Relaxed structures: YSc7N8

One point defect at a time was put into YSc7N8: N vacancy (next to 5 Sc and 1 Y); N vacancy (next to 6 Sc); Sc vacancy (site 2 of 2). The perfect cell has 32 atoms. Its lattice was held, and the atoms relaxed.

YSc7N8 (Fm-3m), relaxed in r2SCAN (our DFT code):
{"group": "Fm-3m", "cell": {"a": 9.108}, "sites": [["N", "8c", 0.25, 0.25, 0.25], ["N", "24e", 0, 0, 0.2447], ["Sc", "4a", 0, 0, 0], ["Sc", "24d", 0, 0.25, 0.25], ["Y", "4b", 0, 0, 0.5]]}

YSc7N8 (Fm-3m), relaxed in PBEsol (our DFT code):
{"group": "Fm-3m", "cell": {"a": 9.041}, "sites": [["N", "8c", 0.25, 0.25, 0.25], ["N", "24e", 0, 0, 0.2445], ["Sc", "4a", 0, 0, 0], ["Sc", "24d", 0, 0.25, 0.25], ["Y", "4b", 0, 0, 0.5]]}

YSc7N8 (Fm-3m), relaxed in vdW-DF3-opt2 (Quantum ESPRESSO):
{"group": "Fm-3m", "cell": {"a": 9.08}, "sites": [["N", "8c", 0.25, 0.25, 0.25], ["N", "24e", 0, 0, 0.2445], ["Sc", "4a", 0, 0, 0], ["Sc", "24d", 0, 0.25, 0.25], ["Y", "4b", 0, 0, 0.5]]}

YSc7N8 (Fm-3m), relaxed in r2SCAN+SOC (our DFT code):
{"group": "Fm-3m", "cell": {"a": 9.107}, "sites": [["N", "8c", 0.25, 0.25, 0.25], ["N", "24e", 0, 0, 0.2447], ["Sc", "4a", 0, 0, 0], ["Sc", "24d", 0, 0.25, 0.25], ["Y", "4b", 0, 0, 0.5]]}

A neutral N vacancy (next to 5 Sc and 1 Y) in YSc7N8 (Fm-3m), 32-atom cell, relaxed in r2SCAN (our DFT code):
{"group": "P4mm", "cell": {"a": 6.44, "c": 9.108}, "sites": [["N", "1a", 0, 0, 0.7544], ["N", "1b", 0.5, 0.5, 0.2547], ["N", "1b", 0.5, 0.5, 0.7438], ["N", "2c", 0, 0.5, 0.2507], ["N", "2c", 0, 0.5, 0.75], ["N", "4d", 0.2435, 0.2435, 0.0026], ["N", "4d", 0.2548, 0.2548, 0.4983], ["Sc", "1a", 0, 0, 0.9921], ["Sc", "1b", 0.5, 0.5, 0.5036], ["Sc", "2c", 0, 0.5, 0.0011], ["Sc", "2c", 0, 0.5, 0.4997], ["Sc", "4d", 0.2506, 0.2506, 0.7495], ["Sc", "4d", 0.2582, 0.2582, 0.2508], ["Y", "1a", 0, 0, 0.5031], ["Y", "1b", 0.5, 0.5, 0.996]]}

A neutral N vacancy (next to 5 Sc and 1 Y) in YSc7N8 (Fm-3m), 32-atom cell, relaxed in PBEsol (our DFT code):
{"group": "P4mm", "cell": {"a": 6.393, "c": 9.041}, "sites": [["N", "1a", 0, 0, 0.7543], ["N", "1b", 0.5, 0.5, 0.2548], ["N", "1b", 0.5, 0.5, 0.7437], ["N", "2c", 0, 0.5, 0.2507], ["N", "2c", 0, 0.5, 0.75], ["N", "4d", 0.2434, 0.2434, 0.0026], ["N", "4d", 0.2549, 0.2549, 0.4983], ["Sc", "1a", 0, 0, 0.9924], ["Sc", "1b", 0.5, 0.5, 0.5034], ["Sc", "2c", 0, 0.5, 0.001], ["Sc", "2c", 0, 0.5, 0.4998], ["Sc", "4d", 0.2506, 0.2506, 0.7495], ["Sc", "4d", 0.258, 0.258, 0.2508], ["Y", "1a", 0, 0, 0.5029], ["Y", "1b", 0.5, 0.5, 0.9962]]}

A neutral N vacancy (next to 5 Sc and 1 Y) in YSc7N8 (Fm-3m), 32-atom cell, relaxed in r2SCAN+SOC (our DFT code):
{"group": "P4mm", "cell": {"a": 6.44, "c": 9.107}, "sites": [["N", "1a", 0, 0, 0.7544], ["N", "1b", 0.5, 0.5, 0.2547], ["N", "1b", 0.5, 0.5, 0.7438], ["N", "2c", 0, 0.5, 0.2507], ["N", "2c", 0, 0.5, 0.75], ["N", "4d", 0.2435, 0.2435, 0.0026], ["N", "4d", 0.2548, 0.2548, 0.4983], ["Sc", "1a", 0, 0, 0.9921], ["Sc", "1b", 0.5, 0.5, 0.5036], ["Sc", "2c", 0, 0.5, 0.0011], ["Sc", "2c", 0, 0.5, 0.4997], ["Sc", "4d", 0.2506, 0.2506, 0.7495], ["Sc", "4d", 0.2582, 0.2582, 0.2508], ["Y", "1a", 0, 0, 0.5031], ["Y", "1b", 0.5, 0.5, 0.996]]}

A neutral N vacancy (next to 6 Sc) in YSc7N8 (Fm-3m), 32-atom cell, relaxed in r2SCAN (our DFT code):
{"group": "P-4m2", "cell": {"a": 6.44, "c": 9.108}, "sites": [["N", "1a", 0, 0, 0], ["N", "1b", 0.5, 0.5, 0], ["N", "1c", 0.5, 0.5, 0.5], ["N", "2g", 0, 0.5, 0.0054], ["N", "2g", 0, 0.5, 0.4947], ["N", "8l", 0.2436, 0.2544, 0.2513], ["Sc", "2e", 0, 0, 0.2391], ["Sc", "2f", 0.5, 0.5, 0.2462], ["Sc", "2g", 0, 0.5, 0.2503], ["Sc", "4h", 0.2514, 0.2514, 0], ["Sc", "4i", 0.2578, 0.2578, 0.5], ["Y", "2g", 0, 0.5, 0.7498]]}

A neutral N vacancy (next to 6 Sc) in YSc7N8 (Fm-3m), 32-atom cell, relaxed in PBEsol (our DFT code):
{"group": "P-4m2", "cell": {"a": 6.393, "c": 9.041}, "sites": [["N", "1a", 0, 0, 0], ["N", "1b", 0.5, 0.5, 0], ["N", "1c", 0.5, 0.5, 0.5], ["N", "2g", 0, 0.5, 0.0055], ["N", "2g", 0, 0.5, 0.4946], ["N", "8l", 0.2434, 0.2544, 0.2514], ["Sc", "2e", 0, 0, 0.2392], ["Sc", "2f", 0.5, 0.5, 0.2463], ["Sc", "2g", 0, 0.5, 0.2502], ["Sc", "4h", 0.2514, 0.2514, 0], ["Sc", "4i", 0.2576, 0.2576, 0.5], ["Y", "2g", 0, 0.5, 0.7499]]}

A neutral N vacancy (next to 6 Sc) in YSc7N8 (Fm-3m), 32-atom cell, relaxed in r2SCAN+SOC (our DFT code):
{"group": "P-4m2", "cell": {"a": 6.44, "c": 9.107}, "sites": [["N", "1a", 0, 0, 0], ["N", "1b", 0.5, 0.5, 0], ["N", "1c", 0.5, 0.5, 0.5], ["N", "2g", 0, 0.5, 0.0054], ["N", "2g", 0, 0.5, 0.4947], ["N", "8l", 0.2436, 0.2544, 0.2513], ["Sc", "2e", 0, 0, 0.2391], ["Sc", "2f", 0.5, 0.5, 0.2462], ["Sc", "2g", 0, 0.5, 0.2503], ["Sc", "4h", 0.2514, 0.2514, 0], ["Sc", "4i", 0.2578, 0.2578, 0.5], ["Y", "2g", 0, 0.5, 0.7498]]}

A neutral Sc vacancy (site 2 of 2) in YSc7N8 (Fm-3m), 32-atom cell, relaxed in r2SCAN (our DFT code):
{"group": "P4/mmm", "cell": {"a": 6.44, "c": 9.108}, "sites": [["N", "2g", 0, 0, 0.2566], ["N", "2h", 0.5, 0.5, 0.2562], ["N", "4i", 0, 0.5, 0.2481], ["N", "4j", 0.2555, 0.2555, 0], ["N", "4k", 0.2561, 0.2561, 0.5], ["Sc", "1d", 0.5, 0.5, 0.5], ["Sc", "2e", 0, 0.5, 0.5], ["Sc", "2f", 0, 0.5, 0], ["Sc", "8r", 0.2467, 0.2467, 0.2452], ["Y", "1b", 0, 0, 0.5], ["Y", "1c", 0.5, 0.5, 0]]}

A neutral Sc vacancy (site 2 of 2) in YSc7N8 (Fm-3m), 32-atom cell, relaxed in PBEsol (our DFT code):
{"group": "P4/mmm", "cell": {"a": 6.393, "c": 9.041}, "sites": [["N", "2g", 0, 0, 0.2563], ["N", "2h", 0.5, 0.5, 0.2564], ["N", "4i", 0, 0.5, 0.2481], ["N", "4j", 0.255, 0.255, 0], ["N", "4k", 0.2562, 0.2562, 0.5], ["Sc", "1d", 0.5, 0.5, 0.5], ["Sc", "2e", 0, 0.5, 0.5], ["Sc", "2f", 0, 0.5, 0], ["Sc", "8r", 0.2469, 0.2469, 0.2455], ["Y", "1b", 0, 0, 0.5], ["Y", "1c", 0.5, 0.5, 0]]}

A neutral Sc vacancy (site 2 of 2) in YSc7N8 (Fm-3m), 32-atom cell, relaxed in vdW-DF3-opt2 (Quantum ESPRESSO):
{"group": "P4/mmm", "cell": {"a": 6.42, "c": 9.08}, "sites": [["N", "2g", 0, 0, 0.2558], ["N", "2h", 0.5, 0.5, 0.2563], ["N", "4i", 0, 0.5, 0.2482], ["N", "4j", 0.2546, 0.2546, 0], ["N", "4k", 0.2561, 0.2561, 0.5], ["Sc", "1d", 0.5, 0.5, 0.5], ["Sc", "2e", 0, 0.5, 0.5], ["Sc", "2f", 0, 0.5, 0], ["Sc", "8r", 0.2467, 0.2467, 0.2454], ["Y", "1b", 0, 0, 0.5], ["Y", "1c", 0.5, 0.5, 0]]}

A neutral Sc vacancy (site 2 of 2) in YSc7N8 (Fm-3m), 32-atom cell, relaxed in r2SCAN+SOC (our DFT code):
{"group": "P4/mmm", "cell": {"a": 6.44, "c": 9.107}, "sites": [["N", "2g", 0, 0, 0.2566], ["N", "2h", 0.5, 0.5, 0.2562], ["N", "4i", 0, 0.5, 0.2481], ["N", "4j", 0.2555, 0.2555, 0], ["N", "4k", 0.2561, 0.2561, 0.5], ["Sc", "1d", 0.5, 0.5, 0.5], ["Sc", "2e", 0, 0.5, 0.5], ["Sc", "2f", 0, 0.5, 0], ["Sc", "8r", 0.2467, 0.2467, 0.2452], ["Y", "1b", 0, 0, 0.5], ["Y", "1c", 0.5, 0.5, 0]]}
